Relaxed structures: MnCoPd2Ni8

Biaxial strain was applied to MnCoPd2Ni8 in the (001) plane. Positive strain is tensile. Indices refer to the conventional cell of the ordered crystal (P-1). The atoms and the rest of the lattice relaxed, so that the only stress is the imposed one.

MnCoPd2Ni8 (P-1), spin-polarized, relaxed in r2SCAN:
{"group": "P-1", "cell": {"a": 5.156, "b": 5.598, "c": 5.731, "alpha": 95.92, "beta": 116.65, "gamma": 103.31}, "sites": [["Co", "1a", 0, 0, 0], ["Mn", "1d", 0.5, 0, 0], ["Ni", "2i", 0.005, 0.3444, 0.3331], ["Ni", "2i", 0.2392, 0.6557, 0.1555], ["Ni", "2i", 0.2567, 0.3466, 0.8453], ["Ni", "2i", 0.4996, 0.3443, 0.3315], ["Pd", "2i", 0.2481, 0.0001, 0.4963]]}

MnCoPd2Ni8 (P-1), +0.8% biaxial strain in the (001) plane, spin-polarized, relaxed in r2SCAN:
{"group": "P-1", "cell": {"a": 5.198, "b": 5.644, "c": 5.718, "alpha": 95.91, "beta": 116.95, "gamma": 103.31}, "sites": [["Co", "1a", 0, 0, 0], ["Mn", "1d", 0.5, 0, 0], ["Ni", "2i", 0.0053, 0.3441, 0.3333], ["Ni", "2i", 0.2393, 0.6551, 0.1561], ["Ni", "2i", 0.2566, 0.3473, 0.8448], ["Ni", "2i", 0.4995, 0.3438, 0.332], ["Pd", "2i", 0.2479, 0, 0.4961]]}

MnCoPd2Ni8 (P-1), +0.8% biaxial strain in the (001) plane, spin-polarized, relaxed in PBEsol:
{"group": "P-1", "cell": {"a": 5.13, "b": 5.612, "c": 5.664, "alpha": 72.02, "beta": 63.08, "gamma": 76.77}, "sites": [["Co", "1d", 0.5, 0, 0], ["Mn", "1a", 0, 0, 0], ["Ni", "2i", 0.0872, 0.3438, 0.158], ["Ni", "2i", 0.1723, 0.6581, 0.3308], ["Ni", "2i", 0.3306, 0.3415, 0.6721], ["Ni", "2i", 0.4163, 0.6586, 0.8424], ["Pd", "2i", 0.2517, 0.9995, 0.4967]]}

MnCoPd2Ni8 (P-1), +1.6% biaxial strain in the (001) plane, spin-polarized, relaxed in PBEsol:
{"group": "P-1", "cell": {"a": 5.171, "b": 5.652, "c": 5.657, "alpha": 71.87, "beta": 76.77, "gamma": 62.78}, "sites": [["Co", "1a", 0, 0, 0], ["Mn", "1d", 0.5, 0, 0], ["Ni", "2i", 0.0831, 0.1582, 0.342], ["Ni", "2i", 0.1688, 0.3284, 0.659], ["Ni", "2i", 0.3278, 0.6689, 0.3415], ["Ni", "2i", 0.4131, 0.8415, 0.6554], ["Pd", "2i", 0.2483, 0.5034, 0.0005]]}

MnCoPd2Ni8 (P-1), +2.4% biaxial strain in the (001) plane, spin-polarized, relaxed in PBEsol:
{"group": "P-1", "cell": {"a": 5.212, "b": 5.641, "c": 5.701, "alpha": 71.71, "beta": 76.77, "gamma": 62.5}, "sites": [["Co", "1a", 0, 0, 0], ["Mn", "1d", 0.5, 0, 0], ["Ni", "2i", 0.0825, 0.1588, 0.3426], ["Ni", "2i", 0.1682, 0.3287, 0.6595], ["Ni", "2i", 0.3277, 0.6686, 0.3411], ["Ni", "2i", 0.4134, 0.841, 0.6546], ["Pd", "2i", 0.2483, 0.5034, 0.0006]]}

MnCoPd2Ni8 (P-1), +2.4% biaxial strain in the (001) plane, other dimensions held, spin-polarized, relaxed in r2SCAN (doubtful: the cells may be in different spin or electronic states, so their differences needn't come from the stated change):
{"group": "P-1", "cell": {"a": 5.281, "b": 5.734, "c": 5.766, "alpha": 96.02, "beta": 117.17, "gamma": 103.31}, "sites": [["Co", "1a", 0, 0, 0], ["Mn", "1d", 0.5, 0, 0], ["Ni", "2i", 0.0064, 0.3443, 0.3357], ["Ni", "2i", 0.236, 0.6558, 0.1534], ["Ni", "2i", 0.2568, 0.3526, 0.8438], ["Ni", "2i", 0.4981, 0.344, 0.3301], ["Pd", "2i", 0.2467, 0.0015, 0.4932]]}

MnCoPd2Ni8 (P-1), +2.4% biaxial strain in the (001) plane, other dimensions held, spin-polarized, relaxed in PBEsol:
{"group": "P-1", "cell": {"a": 5.212, "b": 5.701, "c": 5.714, "alpha": 71.8, "beta": 62.87, "gamma": 76.77}, "sites": [["Co", "1d", 0.5, 0, 0], ["Mn", "1a", 0, 0, 0], ["Ni", "2i", 0.0871, 0.3451, 0.1584], ["Ni", "2i", 0.1725, 0.6586, 0.3311], ["Ni", "2i", 0.3314, 0.3409, 0.6719], ["Ni", "2i", 0.4171, 0.6577, 0.8419], ["Pd", "2i", 0.252, 0.9994, 0.4962]]}
